Computed properties of TiMo5RuAg (Pmm2)

TiMo5RuAg was built from TiMo5IrAg (Pmm2; itself made from Mo3Ir by substitution) by replacing Ir by Ru.

How was it computed?
The geometry is from PBEsol (420 eV cutoff) under symmetry constraints. Single-point runs followed with the hybrid HSE06. Values from the machine-learned potential PET-MAD-S 1.6 follow a separate relaxation.

Computing times, on virtual CPUs of a shared Intel Xeon server
Method | k-points | One run
PBEsol | 7×7×7 | 76 s on 1 CPU
r2SCAN | 7×7×7 | 3.4 min on 1 CPU
HSE06 | 6×6×6 | 1.9 min on 4 CPUs
HSE03 | 6×6×6 | 2 min on 4 CPUs
PET-MAD-S 1.6 | n/a | under 1 s on 1 CPU
One run is the wall time to compute the 8-atom cell from scratch, at fixed geometry with those k-points, plus any analysis of its bands, orbitals and charges, which differs between methods.

HSE06 tends to make a metal's bands too wide and its moments too large, so a GGA is often nearer to measurement. The density of states is a broadened average over interpolated bands, and can be 20% or more from the value at the Fermi level itself.

Where are the atoms?
{"space_group": "Pmm2 (No. 25)", "abc_angstrom": [4.966, 4.978, 4.939], "angles": [90, 90, 90], "sites": [["Ti", "1b", 0, 0.5, 0.2527], ["Mo", "1b", 0, 0.5, 0.7415], ["Mo", "2h", 0.5, 0.2579, 0.9957], ["Mo", "2e", 0.2568, 0, 0.5091], ["Ag", "1a", 0, 0, 0.0111], ["Ru", "1d", 0.5, 0.5, 0.4852]]}

What does the calculation predict?
Property | Method and value
Formation energy (eV/atom) | PBEsol gives 0.101, PET-MAD-S 1.6 gives 0.157
Volume per atom (Å³) | PBEsol gives 15.26, PET-MAD-S 1.6 gives 15.45
Bulk modulus (GPa) | PBEsol gives 243, PET-MAD-S 1.6 gives 187
Density of states at E_F (states/eV per atom) | PBEsol gives 0.95, HSE06 gives 0.62
Shear modulus (GPa) | PBEsol gives 81, PET-MAD-S 1.6 gives 78
Debye temperature from elasticity (K) | PBEsol gives 385, PET-MAD-S 1.6 gives 376

It has no band gap in PBEsol, and the states at the Fermi level are mainly Mo d. It has none in HSE06 or HSE03 either.

What is known of its stability?
At 0 K, PBEsol finds an imaginary vibration in a supercell of 96 atoms, which may only come from too few k-points. In PBEsol it is unstable against its elements.